Relaxed structures: Co4Hf4Ge7

Biaxial strain was applied to Co4Hf4Ge7 in the (001) plane. Positive strain is tensile. Indices refer to the conventional cell of the ordered crystal (I4/mmm). The atoms and the rest of the lattice relaxed, so that the only stress is the imposed one.

Co4Hf4Ge7 (I4/mmm), relaxed in PBE:
{"group": "I4/mmm", "cell": {"a": 13.201, "c": 5.209}, "sites": [["Co", "16k", 0.1488, 0.3512, 0.25], ["Ge", "4e", 0, 0, 0.2491], ["Ge", "8h", 0.2069, 0.2069, 0.5], ["Ge", "8i", 0, 0.2918, 0], ["Ge", "8j", 0, 0.4058, 0.5], ["Hf", "8h", 0.1388, 0.1388, 0], ["Hf", "8j", 0, 0.1951, 0.5]]}

Co4Hf4Ge7 (I4/mmm), -1% biaxial strain in the (001) plane, relaxed in PBE:
{"group": "I4/mmm", "cell": {"a": 13.069, "c": 5.237}, "sites": [["Co", "16k", 0.1489, 0.3511, 0.25], ["Ge", "4e", 0, 0, 0.2491], ["Ge", "8h", 0.2069, 0.2069, 0.5], ["Ge", "8i", 0, 0.2923, 0], ["Ge", "8j", 0, 0.4059, 0.5], ["Hf", "8h", 0.1387, 0.1387, 0], ["Hf", "8j", 0, 0.1949, 0.5]]}

Co4Hf4Ge7 (I4/mmm), -0.5% biaxial strain in the (001) plane, relaxed in PBE:
{"group": "I4/mmm", "cell": {"a": 13.135, "c": 5.223}, "sites": [["Co", "16k", 0.1488, 0.3512, 0.25], ["Ge", "4e", 0, 0, 0.2491], ["Ge", "8h", 0.2069, 0.2069, 0.5], ["Ge", "8i", 0, 0.2921, 0], ["Ge", "8j", 0, 0.4058, 0.5], ["Hf", "8h", 0.1387, 0.1387, 0], ["Hf", "8j", 0, 0.195, 0.5]]}

Co4Hf4Ge7 (I4/mmm), +0.5% biaxial strain in the (001) plane, relaxed in PBE:
{"group": "I4/mmm", "cell": {"a": 13.267, "c": 5.195}, "sites": [["Co", "16k", 0.1487, 0.3513, 0.25], ["Ge", "4e", 0, 0, 0.2491], ["Ge", "8h", 0.2069, 0.2069, 0.5], ["Ge", "8i", 0, 0.2916, 0], ["Ge", "8j", 0, 0.4058, 0.5], ["Hf", "8h", 0.1389, 0.1389, 0], ["Hf", "8j", 0, 0.1952, 0.5]]}

Co4Hf4Ge7 (I4/mmm), +1% biaxial strain in the (001) plane, relaxed in PBE:
{"group": "I4/mmm", "cell": {"a": 13.333, "c": 5.182}, "sites": [["Co", "16k", 0.1487, 0.3513, 0.25], ["Ge", "4e", 0, 0, 0.2491], ["Ge", "8h", 0.2069, 0.2069, 0.5], ["Ge", "8i", 0, 0.2914, 0], ["Ge", "8j", 0, 0.4058, 0.5], ["Hf", "8h", 0.1389, 0.1389, 0], ["Hf", "8j", 0, 0.1952, 0.5]]}

Co4Hf4Ge7 (I4/mmm), +1% biaxial strain in the (001) plane, other dimensions held, relaxed in PBE:
{"group": "I4/mmm", "cell": {"a": 13.333, "c": 5.209}, "sites": [["Co", "16k", 0.1487, 0.3513, 0.25], ["Ge", "4e", 0, 0, 0.2491], ["Ge", "8h", 0.2069, 0.2069, 0.5], ["Ge", "8i", 0, 0.2914, 0], ["Ge", "8j", 0, 0.4058, 0.5], ["Hf", "8h", 0.139, 0.139, 0], ["Hf", "8j", 0, 0.1953, 0.5]]}
